Relaxed structures: TiF

Hydrostatic pressure was applied to TiF. The atoms and the lattice relaxed at each pressure.

TiF (R-3m), relaxed in r2SCAN+D3(BJ)-ATM (our DFT code):
{"group": "R-3m", "cell": {"a": 2.948, "c": 20.748}, "sites": [["F", "6c", 0, 0, 0.3898], ["Ti", "6c", 0, 0, 0.2182]]}

TiF (R-3m), relaxed in SCAN+rVV10 (VASP):
{"group": "R-3m", "cell": {"a": 2.951, "c": 20.496}, "sites": [["F", "6c", 0, 0, 0.3884], ["Ti", "6c", 0, 0, 0.2188]]}

TiF (R-3m), relaxed in LDA (CP2K):
{"group": "R-3m", "cell": {"a": 2.913, "c": 20.12}, "sites": [["F", "6c", 0, 0, 0.388], ["Ti", "6c", 0, 0, 0.2193]]}

TiF (R-3m), at 1.5 GPa, relaxed in r2SCAN+D3(BJ) (our DFT code):
{"group": "R-3m", "cell": {"a": 2.935, "c": 20.263}, "sites": [["F", "6c", 0, 0, 0.3874], ["Ti", "6c", 0, 0, 0.2192]]}

TiF (R-3m), at 1.5 GPa, relaxed in rVV10 (our DFT code):
{"group": "R-3m", "cell": {"a": 2.976, "c": 20.457}, "sites": [["F", "6c", 0, 0, 0.3873], ["Ti", "6c", 0, 0, 0.2193]]}

TiF (R-3m), at 1.5 GPa, relaxed in r2SCAN+D3(BJ)-ATM (our DFT code):
{"group": "R-3m", "cell": {"a": 2.938, "c": 20.378}, "sites": [["F", "6c", 0, 0, 0.388], ["Ti", "6c", 0, 0, 0.219]]}

TiF (R-3m), at 1.5 GPa, relaxed in HSE06+D3(BJ) (our DFT code):
{"group": "R-3m", "cell": {"a": 2.907, "c": 20.036}, "sites": [["F", "6c", 0, 0, 0.387], ["Ti", "6c", 0, 0, 0.2189]]}

TiF (R-3m), at 3 GPa, relaxed in r2SCAN+D3(BJ) (our DFT code):
{"group": "R-3m", "cell": {"a": 2.926, "c": 20.029}, "sites": [["F", "6c", 0, 0, 0.3863], ["Ti", "6c", 0, 0, 0.2197]]}

TiF (R-3m), at 3 GPa, relaxed in rVV10 (our DFT code):
{"group": "R-3m", "cell": {"a": 2.966, "c": 20.214}, "sites": [["F", "6c", 0, 0, 0.3861], ["Ti", "6c", 0, 0, 0.2198]]}

TiF (R-3m), at 3 GPa, relaxed in r2SCAN+D3(BJ)-ATM (our DFT code):
{"group": "R-3m", "cell": {"a": 2.929, "c": 20.12}, "sites": [["F", "6c", 0, 0, 0.3867], ["Ti", "6c", 0, 0, 0.2195]]}

TiF (R-3m), at 3 GPa, relaxed in HSE06+D3(BJ) (our DFT code):
{"group": "R-3m", "cell": {"a": 2.899, "c": 19.843}, "sites": [["F", "6c", 0, 0, 0.3861], ["Ti", "6c", 0, 0, 0.2193]]}

TiF (R-3m), at 6 GPa, relaxed in r2SCAN+D3(BJ) (our DFT code):
{"group": "R-3m", "cell": {"a": 2.909, "c": 19.692}, "sites": [["F", "6c", 0, 0, 0.3847], ["Ti", "6c", 0, 0, 0.2204]]}

TiF (R-3m), at 6 GPa, relaxed in rVV10 (our DFT code):
{"group": "R-3m", "cell": {"a": 2.947, "c": 19.864}, "sites": [["F", "6c", 0, 0, 0.3845], ["Ti", "6c", 0, 0, 0.2205]]}

TiF (R-3m), at 6 GPa, relaxed in r2SCAN+D3(BJ)-ATM (our DFT code):
{"group": "R-3m", "cell": {"a": 2.913, "c": 19.758}, "sites": [["F", "6c", 0, 0, 0.385], ["Ti", "6c", 0, 0, 0.2203]]}

TiF (R-3m), at 6 GPa, relaxed in SCAN+rVV10 (VASP):
{"group": "R-3m", "cell": {"a": 2.919, "c": 19.598}, "sites": [["F", "6c", 0, 0, 0.3842], ["Ti", "6c", 0, 0, 0.2207]]}

TiF (R-3m), at 6 GPa, relaxed in HSE06+D3(BJ) (our DFT code):
{"group": "R-3m", "cell": {"a": 2.883, "c": 19.533}, "sites": [["F", "6c", 0, 0, 0.3846], ["Ti", "6c", 0, 0, 0.2199]]}

TiF (R-3m), at 6 GPa, relaxed in LDA (CP2K):
{"group": "R-3m", "cell": {"a": 2.88, "c": 19.33}, "sites": [["F", "6c", 0, 0, 0.3841], ["Ti", "6c", 0, 0, 0.221]]}
